Relaxed structures: LaLuO3

Films of LaLuO3 were cut with (001) or (100) faces. Each has the bulk's composition, and bare surfaces. Indices refer to the conventional cell of the ordered crystal (P21/m). The in-plane lattice was held at the bulk's, and all atoms relaxed.

The (001) surface of LaLuO3 (P21/m), 13.3 Å film, relaxed in r2SCAN (VASP):
20
Lattice="3.7377 0 0 0 5.8543 0 0 0 24.9366" pbc="T T F"
O 2.803 2.321 6.507
La 2.803 4.43 6.658
O 0.934 5.543 7.683
Lu 2.803 1.541 8.512
O 2.803 3.747 8.784
O 0.934 2.076 9.51
Lu 0.934 4.357 9.703
O 2.803 0.062 10.543
La 0.934 1.323 11.712
O 0.934 3.779 11.824
O 2.803 1.821 13.113
La 2.803 4.277 13.225
O 0.934 5.538 14.393
Lu 2.803 1.242 15.233
O 2.803 3.524 15.426
O 0.934 1.853 16.153
Lu 0.934 4.059 16.425
O 2.803 0.056 17.253
La 0.934 1.169 18.278
O 0.934 3.279 18.429

The (001) surface of LaLuO3 (P21/m), 13.3 Å film, relaxed in PBE (VASP):
20
Lattice="3.7659 0 0 0 5.9286 0 0 0 24.9366" pbc="T T F"
O 2.824 2.347 6.509
La 2.824 4.464 6.655
O 0.941 5.559 7.647
Lu 2.824 1.571 8.512
O 2.824 3.785 8.804
O 0.941 2.085 9.502
Lu 0.941 4.398 9.708
O 2.824 0.063 10.579
La 0.941 1.345 11.724
O 0.941 3.801 11.827
O 2.824 1.869 13.11
La 2.824 4.326 13.212
O 0.941 5.608 14.357
Lu 2.824 1.273 15.228
O 2.824 3.586 15.435
O 0.941 1.886 16.133
Lu 0.941 4.1 16.425
O 2.824 0.112 17.29
La 0.941 1.207 18.281
O 0.941 3.324 18.427

The (100) surface of LaLuO3 (P21/m), 11.9 Å film, relaxed in r2SCAN (VASP):
20
Lattice="3.7377 0 0 0 6.6326 0 0 0 24.5865" pbc="T T F"
O 2.803 5.327 6.835
La 0.934 4.171 7.6
Lu 2.803 0.453 8.116
O 2.803 2.589 8.15
O 0.934 6.312 8.67
O 0.934 4.053 10.161
O 2.803 0.523 10.319
La 2.803 2.802 10.755
Lu 0.934 6.15 10.906
O 0.934 1.611 12.254
O 2.803 5.175 12.333
Lu 2.803 0.636 13.681
La 0.934 3.984 13.832
O 0.934 6.264 14.268
O 2.803 2.734 14.425
O 2.803 0.474 15.917
O 0.934 4.197 16.437
Lu 0.934 6.334 16.471
La 2.803 2.615 16.986
O 0.934 1.46 17.751

The (100) surface of LaLuO3 (P21/m), 11.9 Å film, relaxed in PBE (VASP):
20
Lattice="3.7659 0 0 0 6.6374 0 0 0 24.5865" pbc="T T F"
O 2.824 5.331 6.789
La 0.941 4.178 7.553
Lu 2.824 0.459 8.08
O 2.824 2.6 8.095
O 0.941 6.325 8.634
O 0.941 4.051 10.125
O 2.824 0.525 10.304
La 2.824 2.818 10.737
Lu 0.941 6.153 10.881
O 0.941 1.643 12.255
O 2.824 5.148 12.331
Lu 2.824 0.638 13.706
La 0.941 3.974 13.85
O 0.941 6.266 14.282
O 2.824 2.741 14.462
O 2.824 0.466 15.953
O 0.941 4.191 16.492
Lu 0.941 6.332 16.506
La 2.824 2.613 17.034
O 0.941 1.461 17.797
